Relaxed structures: AgBiCr2O8

Shear strain was applied to AgBiCr2O8 between [100] and [001]. The strain is the decrease of the right angle between them, in hundredths of a radian. Only the atoms relaxed in the strained cells.

AgBiCr2O8 (I-4), relaxed in PBEsol (VASP):
{"group": "I-4", "cell": {"a": 5.044, "c": 11.535}, "sites": [["Ag", "2c", 0, 0.5, 0.25], ["Bi", "2b", 0, 0, 0.5], ["Cr", "2a", 0, 0, 0], ["Cr", "2d", 0, 0.5, 0.75], ["O", "8g", 0.1278, 0.2585, 0.6697], ["O", "8g", 0.1302, 0.7542, 0.0773]]}

AgBiCr2O8 (I-4), +1.8% shear strain between [100] and [001], relaxed in PBEsol (VASP):
12
Lattice="0 0 -5.0435 -5.0435 -0.0454 0 2.5737 5.7904 2.5218" pbc="T T T"
O -4.379 0.861 -3.82
O -1.863 1.924 -3.832
Bi -2.519 -0.02 -2.521
Ag 0.022 2.883 -2.517
O 1.334 4.905 -1.855
O -0.649 0.877 -1.256
O -3.153 1.945 -1.226
O -1.273 3.788 -0.632
Cr 0 0 0
Cr -2.496 2.861 -0.003
O 1.335 3.83 0.657
O -1.23 4.848 1.875

AgBiCr2O8 (I-4), +3.6% shear strain between [100] and [001], relaxed in PBEsol (VASP):
12
Lattice="0 0 -5.0435 -5.0435 -0.0908 0 2.6256 5.8131 2.5218" pbc="T T T"
O -4.369 0.829 -3.836
O -1.848 1.891 -3.838
Bi -2.516 -0.033 -2.52
Ag 0.044 2.883 -2.513
O 1.388 4.933 -1.846
O -0.642 0.864 -1.272
O -3.14 1.93 -1.233
O -1.244 3.764 -0.619
Cr -5.042 -0.09 -0.001
Cr -2.471 2.836 -0.005
O 1.366 3.849 0.668
O -1.18 4.819 1.884

AgBiCr2O8 (I-4), +5.4% shear strain between [100] and [001], relaxed in PBEsol (VASP):
12
Lattice="0 0 -5.0435 -5.0435 -0.1362 0 2.6775 5.8358 2.5218" pbc="T T T"
O -4.359 0.798 -3.852
O -1.833 1.856 -3.842
Bi -2.509 -0.04 -2.519
Ag 0.065 2.881 -2.51
O 1.444 4.96 -1.837
O -0.636 0.852 -1.288
O -3.129 1.913 -1.239
O -1.217 3.736 -0.607
Cr -5.041 -0.133 -0.001
Cr -2.447 2.811 -0.007
O 1.398 3.868 0.678
O -1.131 4.792 1.893
